Relaxed structures: MgBeZn2Te4

One point defect at a time was put into MgBeZn2Te4: Be-on-Zn antisite (site 1 of 2); Zn vacancy (site 2 of 2); Te vacancy (next to 3 Mg and 1 Zn). The perfect cell has 32 atoms. Its lattice was held, and the atoms relaxed.

MgBeZn2Te4 (P3m1), relaxed in r2SCAN:
{"group": "P3m1", "cell": {"a": 4.284, "c": 14.266}, "sites": [["Be", "1b", "1/3", "2/3", 0.7421], ["Mg", "1a", 0, 0, 0.9916], ["Te", "1a", 0, 0, 0.3198], ["Te", "1a", 0, 0, 0.7948], ["Te", "1b", "1/3", "2/3", 0.0709], ["Te", "1b", "1/3", "2/3", 0.5699], ["Zn", "1a", 0, 0, 0.505], ["Zn", "1b", "1/3", "2/3", 0.2558]]}

A neutral Be-on-Zn antisite (site 1 of 2) in MgBeZn2Te4 (P3m1), 32-atom cell, relaxed in r2SCAN:
{"group": "P3m1", "cell": {"a": 8.568, "c": 14.266}, "sites": [["Be", "1a", 0, 0, 0.4937], ["Be", "1c", "2/3", "1/3", 0.2579], ["Be", "3d", 0.1653, 0.3306, 0.2605], ["Mg", "1a", 0, 0, 0.0077], ["Mg", "3d", 0.0019, 0.501, 0.0086], ["Te", "1a", 0, 0, 0.2047], ["Te", "1a", 0, 0, 0.6693], ["Te", "1c", "2/3", "1/3", 0.4299], ["Te", "1c", "2/3", "1/3", 0.9308], ["Te", "3d", 0.0014, 0.5007, 0.2067], ["Te", "3d", 0.1595, 0.319, 0.4339], ["Te", "3d", 0.1662, 0.3324, 0.9272], ["Te", "3d", 0.5003, 0.0006, 0.6802], ["Zn", "1c", "2/3", "1/3", 0.7455], ["Zn", "3d", 0.0001, 0.5001, 0.4949], ["Zn", "3d", 0.165, 0.33, 0.7414]]}

A neutral Be-on-Zn antisite (site 1 of 2) in MgBeZn2Te4 (P3m1), 32-atom cell, relaxed in PBEsol:
{"group": "P3m1", "cell": {"a": 8.492, "c": 14.183}, "sites": [["Be", "1a", 0, 0, 0.4933], ["Be", "1c", "2/3", "1/3", 0.2578], ["Be", "3d", 0.1654, 0.3308, 0.2608], ["Mg", "1a", 0, 0, 0.0089], ["Mg", "3d", 0.0023, 0.5012, 0.0096], ["Te", "1a", 0, 0, 0.2064], ["Te", "1a", 0, 0, 0.6682], ["Te", "1c", "2/3", "1/3", 0.4297], ["Te", "1c", "2/3", "1/3", 0.9298], ["Te", "3d", 0.0015, 0.5008, 0.2083], ["Te", "3d", 0.1592, 0.3185, 0.4339], ["Te", "3d", 0.1661, 0.3323, 0.9258], ["Te", "3d", 0.5003, 0.0007, 0.6797], ["Zn", "1c", "2/3", "1/3", 0.7451], ["Zn", "3d", 0.0003, 0.5001, 0.4948], ["Zn", "3d", 0.1648, 0.3296, 0.7406]]}

A neutral Zn vacancy (site 2 of 2) in MgBeZn2Te4 (P3m1), 32-atom cell, relaxed in r2SCAN:
{"group": "P3m1", "cell": {"a": 8.568, "c": 14.266}, "sites": [["Be", "1a", 0, 0, 0.2594], ["Be", "3d", 0.0005, 0.5002, 0.2577], ["Mg", "1b", "1/3", "2/3", 0.0055], ["Mg", "3d", 0.3176, 0.1588, 0.0076], ["Te", "1a", 0, 0, 0.4315], ["Te", "1a", 0, 0, 0.9127], ["Te", "1b", "1/3", "2/3", 0.2039], ["Te", "1b", "1/3", "2/3", 0.6818], ["Te", "3d", 0, 0.5, 0.4306], ["Te", "3d", 0.3211, 0.1605, 0.6821], ["Te", "3d", 0.3328, 0.1664, 0.2055], ["Te", "3d", 0.5019, 0.0038, 0.9287], ["Zn", "1b", "1/3", "2/3", 0.4971], ["Zn", "3d", 0.3354, 0.1677, 0.4999], ["Zn", "3d", 0.5035, 0.0069, 0.7427]]}

A neutral Zn vacancy (site 2 of 2) in MgBeZn2Te4 (P3m1), 32-atom cell, relaxed in PBEsol:
{"group": "P3m1", "cell": {"a": 8.492, "c": 14.183}, "sites": [["Be", "1a", 0, 0, 0.2596], ["Be", "3d", 0.0006, 0.5003, 0.2582], ["Mg", "1b", "1/3", "2/3", 0.0063], ["Mg", "3d", 0.3141, 0.1571, 0.0085], ["Te", "1a", 0, 0, 0.4312], ["Te", "1a", 0, 0, 0.9059], ["Te", "1b", "1/3", "2/3", 0.2055], ["Te", "1b", "1/3", "2/3", 0.6818], ["Te", "3d", 0.3135, 0.1567, 0.6833], ["Te", "3d", 0.3326, 0.1663, 0.2068], ["Te", "3d", 0.5003, 0.0005, 0.4309], ["Te", "3d", 0.5026, 0.0051, 0.9269], ["Zn", "1b", "1/3", "2/3", 0.4975], ["Zn", "3d", 0.3345, 0.1672, 0.5011], ["Zn", "3d", 0.5046, 0.0092, 0.7406]]}

A neutral Te vacancy (next to 3 Mg and 1 Zn) in MgBeZn2Te4 (P3m1), 32-atom cell, relaxed in r2SCAN:
{"group": "P3m1", "cell": {"a": 8.568, "c": 14.266}, "sites": [["Be", "1a", 0, 0, 0.2596], ["Be", "3d", 0.5002, 0.0005, 0.2545], ["Mg", "1b", "1/3", "2/3", 0.0053], ["Mg", "3d", 0.2672, 0.1336, 0.0025], ["Te", "1a", 0, 0, 0.4339], ["Te", "1b", "1/3", "2/3", 0.2039], ["Te", "1b", "1/3", "2/3", 0.6815], ["Te", "3d", 0.33, 0.165, 0.2028], ["Te", "3d", 0.3429, 0.1715, 0.6839], ["Te", "3d", 0.5, 0.0001, 0.4293], ["Te", "3d", 0.5057, 0.0114, 0.938], ["Zn", "1a", 0, 0, 0.7082], ["Zn", "1b", "1/3", "2/3", 0.4943], ["Zn", "3d", 0.0088, 0.5044, 0.7555], ["Zn", "3d", 0.3361, 0.1681, 0.4955]]}

A neutral Te vacancy (next to 3 Mg and 1 Zn) in MgBeZn2Te4 (P3m1), 32-atom cell, relaxed in PBEsol:
{"group": "P3m1", "cell": {"a": 8.492, "c": 14.183}, "sites": [["Be", "1a", 0, 0, 0.2597], ["Be", "3d", 0.5002, 0.0004, 0.2541], ["Mg", "1b", "1/3", "2/3", 0.0055], ["Mg", "3d", 0.2639, 0.1319, 0.0029], ["Te", "1a", 0, 0, 0.4337], ["Te", "1b", "1/3", "2/3", 0.2049], ["Te", "1b", "1/3", "2/3", 0.6809], ["Te", "3d", 0.3299, 0.165, 0.2036], ["Te", "3d", 0.3445, 0.1722, 0.6835], ["Te", "3d", 0.5001, 0.0002, 0.4286], ["Te", "3d", 0.507, 0.014, 0.938], ["Zn", "1a", 0, 0, 0.7072], ["Zn", "1b", "1/3", "2/3", 0.494], ["Zn", "3d", 0.0092, 0.5046, 0.7556], ["Zn", "3d", 0.3363, 0.1681, 0.4956]]}
